LaRuNiP2 (I-4m2)

LaRuNiP2 was modelled from LaRhNiP2 (I-4m2) by replacing Rh by Ru.

How was it computed?
Structure relaxed by PBEsol in our DFT code. Relaxed separately: the hybrid HSE06 (our DFT code).

Computing times, on virtual CPUs of a shared AMD EPYC server
Method | k-points | One run
PBEsol (our DFT code) | 10×10×10 | 66 s on 1 CPU
r2SCAN (our DFT code) | 10×10×10 | 58 s on 1 CPU
r2SCAN-L (VASP) | 10×10×10 | not given
HSE06 (our DFT code) | 8×8×8 | 59 s on 4 CPUs
PBEsol+DMFT (w2dynamics) | 12×12×12 | not given
One run is the wall time to compute the 5-atom cell from scratch, at fixed geometry with those k-points, plus any analysis of its bands, orbitals and charges, which differs between methods. DMFT's k-points and times are for primitive cells, which can have fewer atoms, and one run covers its bands and all the iterations of its loop.

The cell's proportions changed by 27% as it relaxed. The properties listed below are for a state with no moment on Ni. The formation energy's elemental references include orthorhombic P. The plasma energy is the unscreened one, from the bands' slopes on the Fermi surface, which was sampled on a fine grid of its own, and not on the k-mesh. It is not the plasmon's energy, which is shifted by transitions between bands. Among metals that have been measured, Drude fits to optical data mostly come within 10% of such values for simple and noble metals. They are up to about 40% lower for transition metals and their compounds, and lower still for strongly correlated ones. The mean over directions is a root mean square. The resistivity is only the part that phonons cause in a perfect, ordered crystal, by the Boltzmann equation with harmonic phonons and no thermal expansion. In tests, half of 74 compounds measured 1.1 to 2 times r2SCAN's value, or 1.2 to 2.1 times PBEsol's, in part from their defects. A quarter measured more, carbides often several times as much, and a few about a third less than was computed. With a mean free path under about 3 nm a real metal's resistivity begins to saturate. That is left out, and may be why PBEsol puts titanium's and vanadium's about 25% high. Vanadium's is 60% high in r2SCAN, which makes its coupling too strong. The mean over directions is the inverse of the mean conductivity, and is near a polycrystal's value. HSE06 tends to make a metal's bands too wide and its moments too large, so a GGA is often nearer to measurement.

What does the calculation predict?
Property | Method and value
Formation energy (eV/atom) | PBEsol gives −1.017, HSE06 gives −1.077
Volume per atom (Å³) | PBEsol gives 16.49, HSE06 gives 16.69
Resistivity from phonons at 300 K (mean over directions), in μΩ cm | PBEsol gives 120.7
Drude plasma energy (mean over directions), in eV | PBEsol gives 3.16

It has no band gap in PBEsol. It has none in HSE06 either. Dynamical mean-field theory (PBEsol+DMFT in w2dynamics; U = 8.5 eV and J = 0.93 eV on Ni d; U = 4.7 eV and J = 0.62 eV on Ru d; a static U of 2 eV on P p; no 4f states) describes the paramagnet at 600 K. Such results depend on U and J, and some true Mott insulators stay metals. The paramagnet is a Fermi liquid. It has a mass enhancement of 1.2 and no large unscreened d moment.

What is known of its stability?
At 0 K, PBEsol finds no imaginary vibration in a supercell of 320 atoms.

Where are the atoms?
The crystal is tetragonal (I-4m2). Its primitive cell in JSON:
{"lattice_angstrom": [[-3.7817, 0.0, 0.0], [0.0, 3.7817, 0.0], [1.8908, -1.8908, -5.7642]], "species": ["P", "P", "Ni", "Ru", "La"], "fractional": [[0.6384, 0.6384, 0.2768], [0.3616, 0.3616, 0.7232], [0.25, 0.75, 0.5], [0.75, 0.25, 0.5], [0.0, 0.0, 0.0]]}